Relaxed structures: ZrMo2B4

In ZrMo2B4, one Mo atom in 10 was replaced by Ta or W. All runs used one cell of 35 atoms, in which the atoms and the lattice relaxed.

ZrMo2B4 (C2/m), relaxed in r2SCAN:
{"group": "C2/m", "cell": {"a": 4.542, "b": 13.929, "c": 3.132, "beta": 133.57}, "sites": [["B", "4g", 0, 0.4307, 0], ["B", "4h", 0, 0.3634, 0.5], ["Mo", "4h", 0, 0.1881, 0.5], ["Zr", "2a", 0, 0, 0]]}

ZrMo2B4 (C2/m), relaxed in PBEsol:
{"group": "C2/m", "cell": {"a": 4.514, "b": 13.869, "c": 3.119, "beta": 133.69}, "sites": [["B", "4g", 0, 0.4311, 0], ["B", "4h", 0, 0.3631, 0.5], ["Mo", "4h", 0, 0.188, 0.5], ["Zr", "2a", 0, 0, 0]]}

ZrMo2B4 (C2/m), relaxed in r2SCAN+SOC:
{"group": "C2/m", "cell": {"a": 4.542, "b": 13.928, "c": 3.131, "beta": 133.57}, "sites": [["B", "4g", 0, 0.4307, 0], ["B", "4h", 0, 0.3634, 0.5], ["Mo", "4h", 0, 0.1881, 0.5], ["Zr", "2a", 0, 0, 0]]}

ZrMo2B4 (C2/m), relaxed in HISS:
{"group": "C2/m", "cell": {"a": 4.507, "b": 13.814, "c": 3.112, "beta": 133.65}, "sites": [["B", "4g", 0, 0.4302, 0], ["B", "4h", 0, 0.3631, 0.5], ["Mo", "4h", 0, 0.1884, 0.5], ["Zr", "2a", 0, 0, 0]]}

ZrMo2B4 (C2/m), relaxed in HSE06:
{"group": "C2/m", "cell": {"a": 4.519, "b": 13.863, "c": 3.121, "beta": 133.66}, "sites": [["B", "4g", 0, 0.4304, 0], ["B", "4h", 0, 0.3631, 0.5], ["Mo", "4h", 0, 0.1884, 0.5], ["Zr", "2a", 0, 0, 0]]}

Ta substituting for Mo in ZrMo2B4 (C2/m), 1 in 10, relaxed in r2SCAN:
35
Lattice="6.2778 -3.2992 0 3.1398 6.6001 0 4.7088 1.6504 6.9652" pbc="T T T"
B 4.708 -1.651 0.956
B 4.711 1.642 0.956
B 1.57 1.651 0.956
B 7.848 1.651 0.965
B 4.707 4.959 0.956
B 6.278 -1.649 1.899
B 3.14 1.645 1.907
B 6.281 1.647 1.907
B 9.415 1.655 1.907
B 6.278 4.955 1.907
Mo 4.714 -0.021 2.615
Mo 7.833 -0.011 2.616
Ta 4.709 3.3 2.644
Mo 7.863 3.312 2.616
Mo 4.704 6.622 2.615
Mo 9.418 1.646 4.347
Mo 6.278 1.656 4.347
Mo 9.418 4.951 4.348
Mo 9.412 -1.641 4.351
Mo 6.283 4.943 4.351
B 7.847 0.001 5.058
B 4.709 3.3 5.077
B 7.849 3.3 5.058
B 10.987 3.293 5.056
B 7.848 6.608 5.056
B 9.415 0.003 6.005
B 6.281 3.298 6.005
B 9.419 3.299 6.003
B 12.557 3.301 6.004
B 9.417 6.602 6.003
Zr 10.987 1.649 6.961
Zr 4.708 1.652 6.961
Zr 7.848 1.651 6.964
Zr 10.988 4.95 6.962
Zr 7.848 4.952 6.962

Ta substituting for Mo in ZrMo2B4 (C2/m), 1 in 10, relaxed in PBEsol:
35
Lattice="6.2516 -3.2732 0 3.1267 6.548 0 4.6891 1.6374 6.9371" pbc="T T T"
B 4.689 -1.638 0.95
B 1.563 1.638 0.95
B 4.69 1.628 0.947
B 4.688 4.92 0.947
B 7.815 1.638 0.954
B 6.252 -1.636 1.895
B 3.125 1.631 1.901
B 6.255 1.633 1.9
B 9.375 1.643 1.9
B 6.253 4.917 1.901
Mo 4.694 -0.016 2.604
Mo 7.801 -0.005 2.606
Ta 4.689 3.274 2.632
Mo 7.829 3.281 2.606
Mo 4.685 6.565 2.604
Mo 9.373 -1.632 4.334
Mo 6.252 1.64 4.331
Mo 9.379 1.635 4.331
Mo 6.257 4.908 4.334
Mo 9.378 4.912 4.331
B 7.814 0.001 5.035
B 7.816 3.274 5.035
B 10.941 3.269 5.033
B 7.816 6.555 5.033
B 4.689 3.274 5.056
B 9.376 0.003 5.985
B 6.255 3.272 5.985
B 9.379 3.273 5.983
B 12.504 3.275 5.985
B 9.378 6.55 5.983
Zr 4.689 1.639 6.933
Zr 7.815 1.638 6.936
Zr 10.941 1.636 6.933
Zr 7.815 4.912 6.935
Zr 10.942 4.911 6.935

Ta substituting for Mo in ZrMo2B4 (C2/m), 1 in 10, relaxed in r2SCAN+SOC:
35
Lattice="6.2775 -3.2998 0 3.1396 6.6012 0 4.7086 1.6507 6.9637" pbc="T T T"
Zr 3.139 0 -0.001
B 4.708 -1.651 0.956
B 4.711 1.643 0.957
B 1.57 1.652 0.956
B 7.848 1.651 0.966
B 4.707 4.959 0.957
B 6.278 -1.65 1.898
B 3.141 1.646 1.907
B 6.281 1.647 1.907
B 9.414 1.655 1.907
B 6.277 4.956 1.907
Mo 4.713 -0.022 2.615
Mo 7.833 -0.012 2.616
Ta 4.709 3.301 2.644
Mo 7.862 3.315 2.616
Mo 4.704 6.624 2.615
Mo 9.412 -1.641 4.349
Mo 9.418 1.645 4.346
Mo 6.277 1.657 4.346
Mo 6.283 4.943 4.349
Mo 9.417 4.952 4.347
B 7.846 0.001 5.057
B 4.709 3.301 5.075
B 7.849 3.301 5.057
B 10.987 3.294 5.055
B 7.848 6.609 5.055
B 9.414 0.003 6.004
B 6.281 3.299 6.004
B 9.419 3.3 6.002
B 12.556 3.302 6.003
B 9.416 6.604 6.002
Zr 10.987 1.649 6.959
Zr 4.708 1.653 6.959
Zr 7.847 4.953 6.961
Zr 10.987 4.951 6.961

Ta substituting for Mo in ZrMo2B4 (C2/m), 1 in 10, relaxed in HISS:
35
Lattice="6.2419 -3.2738 0 3.121 6.5476 0 4.6814 1.6369 6.9045" pbc="T T T"
B 4.68 -1.638 0.946
B 1.562 1.638 0.946
B 4.686 1.626 0.952
B 7.802 1.637 0.967
B 4.677 4.922 0.952
B 6.242 -1.637 1.882
B 3.124 1.629 1.893
B 6.249 1.631 1.898
B 9.356 1.643 1.898
B 6.238 4.919 1.893
Mo 4.688 -0.035 2.596
Mo 7.789 -0.03 2.597
Ta 4.681 3.274 2.628
Mo 7.816 3.304 2.597
Mo 4.675 6.583 2.596
Mo 9.356 -1.629 4.31
Mo 6.243 1.642 4.307
Mo 9.361 1.632 4.307
Mo 6.249 4.903 4.31
Mo 9.363 4.911 4.307
B 7.803 0 5.007
B 4.681 3.274 5.025
B 7.802 3.274 5.007
B 10.922 3.263 5.009
B 7.804 6.558 5.009
B 9.361 0.003 5.947
B 6.244 3.271 5.947
B 9.364 3.272 5.95
B 9.362 6.549 5.95
B 12.484 3.274 5.952
Zr 4.681 1.64 6.9
Zr 7.802 1.637 6.903
Zr 10.924 1.634 6.9
Zr 7.802 4.912 6.902
Zr 10.923 4.909 6.902

Ta substituting for Mo in ZrMo2B4 (C2/m), 1 in 10, relaxed in HSE06:
35
Lattice="6.2598 -3.2807 0 3.131 6.5637 0 4.6954 1.6415 6.9297" pbc="T T T"
B 4.694 -1.641 0.95
B 1.566 1.642 0.95
B 4.699 1.63 0.954
B 7.825 1.642 0.967
B 4.692 4.934 0.954
B 6.26 -1.64 1.889
B 3.133 1.633 1.9
B 6.266 1.635 1.904
B 9.385 1.649 1.904
B 6.258 4.931 1.9
Mo 4.701 -0.031 2.605
Mo 7.81 -0.024 2.607
Ta 4.696 3.282 2.635
Mo 7.841 3.308 2.607
Mo 4.69 6.595 2.605
Mo 9.384 -1.632 4.326
Mo 6.261 1.646 4.322
Mo 9.39 1.638 4.322
Mo 6.267 4.916 4.326
Mo 9.391 4.924 4.323
B 7.825 0.001 5.026
B 4.696 3.282 5.046
B 7.826 3.283 5.026
B 10.955 3.273 5.027
B 7.827 6.574 5.027
B 9.388 0.004 5.971
B 6.263 3.28 5.971
B 9.392 3.281 5.972
B 12.521 3.283 5.974
B 9.39 6.566 5.972
Zr 4.695 1.644 6.925
Zr 7.825 1.642 6.928
Zr 10.956 1.64 6.925
Zr 7.826 4.925 6.927
Zr 10.956 4.923 6.927

W substituting for Mo in ZrMo2B4 (C2/m), 1 in 10, relaxed in r2SCAN:
35
Lattice="6.264 -3.2927 0 3.1306 6.5829 0 4.6973 1.6451 6.9612" pbc="T T T"
Zr 0.001 -0.001 -0.001
Zr 3.132 -0.001 0.002
Zr 6.262 0 -0.001
B 4.697 -1.648 0.961
B 1.566 1.647 0.961
B 4.698 1.647 0.966
B 7.829 1.645 0.968
B 4.696 4.935 0.966
B 6.264 -1.647 1.9
B 3.136 1.649 1.906
B 6.261 1.649 1.907
B 9.397 1.641 1.907
B 6.258 4.933 1.906
Mo 4.699 -0.013 2.617
Mo 7.826 -0.009 2.617
W 4.697 3.291 2.624
Mo 7.832 3.298 2.617
Mo 4.695 6.595 2.617
Mo 9.397 -1.636 4.342
Mo 9.397 1.637 4.342
Mo 6.261 1.652 4.342
Mo 6.261 4.925 4.342
Mo 9.394 4.936 4.343
B 7.828 -0.001 5.06
B 4.697 3.291 5.056
B 7.83 3.29 5.06
B 10.961 3.287 5.057
B 7.827 6.585 5.057
B 9.394 -0.001 5.999
B 6.264 3.29 5.999
B 9.395 3.29 5.995
B 12.526 3.29 5.993
B 9.394 6.582 5.995
Zr 7.827 4.938 6.959
Zr 10.961 4.934 6.959

W substituting for Mo in ZrMo2B4 (C2/m), 1 in 10, relaxed in PBEsol:
35
Lattice="6.2387 -3.2669 0 3.1179 6.5311 0 4.6783 1.6321 6.9333" pbc="T T T"
Zr 3.119 -0.001 0.001
B 4.679 -1.635 0.953
B 1.559 1.634 0.953
B 4.679 1.633 0.956
B 7.797 1.632 0.958
B 4.677 4.897 0.956
B 6.238 -1.634 1.895
B 3.122 1.635 1.901
B 6.236 1.635 1.901
B 9.359 1.629 1.901
B 6.234 4.895 1.901
Mo 4.68 -0.01 2.606
Mo 7.794 -0.006 2.606
W 4.678 3.265 2.613
Mo 7.801 3.269 2.606
Mo 4.676 6.54 2.606
Mo 9.359 -1.629 4.326
Mo 6.237 1.636 4.326
Mo 9.358 1.627 4.326
Mo 6.236 4.892 4.326
Mo 9.356 4.897 4.326
B 7.797 -0.001 5.036
B 4.678 3.265 5.034
B 7.798 3.264 5.036
B 10.916 3.262 5.034
B 7.796 6.532 5.034
B 9.356 -0.001 5.979
B 6.238 3.264 5.979
B 9.357 3.264 5.977
B 12.476 3.264 5.976
B 9.356 6.53 5.977
Zr 4.679 1.632 6.932
Zr 10.915 1.632 6.932
Zr 7.796 4.898 6.932
Zr 10.917 4.896 6.932

W substituting for Mo in ZrMo2B4 (C2/m), 1 in 10, relaxed in r2SCAN+SOC:
35
Lattice="6.2627 -3.2936 0 3.1299 6.5844 0 4.6963 1.6454 6.9603" pbc="T T T"
Zr 0.001 -0.001 -0.001
Zr 3.131 -0.001 0.002
Zr 6.261 0 -0.001
B 4.696 -1.649 0.961
B 1.566 1.648 0.961
B 4.697 1.647 0.967
B 7.827 1.645 0.969
B 4.695 4.936 0.967
B 6.262 -1.647 1.899
B 3.136 1.649 1.906
B 6.259 1.649 1.907
B 9.395 1.641 1.907
B 6.256 4.934 1.906
Mo 4.698 -0.014 2.617
Mo 7.824 -0.01 2.616
W 4.696 3.292 2.623
Mo 7.831 3.299 2.616
Mo 4.694 6.597 2.617
Mo 9.395 -1.636 4.341
Mo 9.395 1.637 4.341
Mo 6.26 1.653 4.341
Mo 6.259 4.926 4.341
Mo 9.392 4.937 4.343
B 7.826 -0.001 5.059
B 4.696 3.292 5.055
B 7.829 3.29 5.059
B 10.959 3.288 5.056
B 7.826 6.586 5.056
B 9.392 -0.001 5.998
B 6.263 3.291 5.998
B 9.393 3.291 5.994
B 12.524 3.29 5.992
B 9.392 6.583 5.994
Zr 7.826 4.939 6.959
Zr 10.959 4.936 6.959

W substituting for Mo in ZrMo2B4 (C2/m), 1 in 10, relaxed in HISS:
35
Lattice="6.225 -3.2626 0 3.1116 6.5234 0 4.6683 1.6304 6.9067" pbc="T T T"
Zr 0.001 0 -0.001
Zr 3.112 0 0.001
Zr 6.224 -0.001 -0.001
B 4.668 -1.633 0.959
B 1.556 1.633 0.959
B 4.669 1.631 0.964
B 7.781 1.63 0.967
B 4.667 4.892 0.964
B 6.225 -1.632 1.887
B 3.116 1.633 1.893
B 6.224 1.632 1.895
B 9.338 1.628 1.895
B 6.22 4.89 1.893
Mo 4.67 -0.014 2.601
Mo 7.778 -0.012 2.601
W 4.668 3.261 2.609
Mo 7.783 3.272 2.601
Mo 4.666 6.537 2.601
Mo 9.338 -1.625 4.304
Mo 6.224 1.635 4.304
Mo 9.338 1.626 4.304
Mo 6.224 4.885 4.304
Mo 9.336 4.892 4.305
B 7.781 -0.001 5.016
B 4.668 3.261 5.013
B 7.781 3.261 5.016
B 10.893 3.257 5.015
B 7.78 6.526 5.015
B 9.336 0 5.944
B 6.225 3.26 5.944
B 9.337 3.261 5.944
B 12.449 3.26 5.943
B 9.336 6.522 5.944
Zr 7.779 4.893 6.905
Zr 10.894 4.89 6.905

W substituting for Mo in ZrMo2B4 (C2/m), 1 in 10, relaxed in HSE06:
35
Lattice="6.2442 -3.2721 0 3.1203 6.5408 0 4.6822 1.6344 6.9308" pbc="T T T"
Zr 0.001 0 -0.001
Zr 3.122 -0.001 0.001
Zr 6.243 -0.001 -0.001
B 4.683 -1.638 0.959
B 1.561 1.637 0.959
B 4.683 1.634 0.965
B 7.804 1.634 0.969
B 4.68 4.905 0.965
B 6.244 -1.637 1.892
B 3.126 1.636 1.899
B 6.242 1.636 1.902
B 9.366 1.631 1.902
B 6.238 4.903 1.899
Mo 4.685 -0.017 2.609
Mo 7.801 -0.014 2.609
W 4.682 3.27 2.617
Mo 7.807 3.282 2.609
Mo 4.679 6.556 2.609
Mo 9.367 -1.63 4.32
Mo 6.242 1.638 4.319
Mo 9.366 1.629 4.319
Mo 6.241 4.897 4.32
Mo 9.364 4.904 4.321
B 7.804 -0.002 5.034
B 4.682 3.27 5.031
B 7.804 3.269 5.034
B 10.925 3.265 5.033
B 7.803 6.543 5.033
B 9.364 -0.001 5.968
B 6.244 3.269 5.968
B 9.365 3.269 5.966
B 12.486 3.268 5.966
B 9.363 6.539 5.966
Zr 7.802 4.906 6.929
Zr 10.926 4.902 6.929
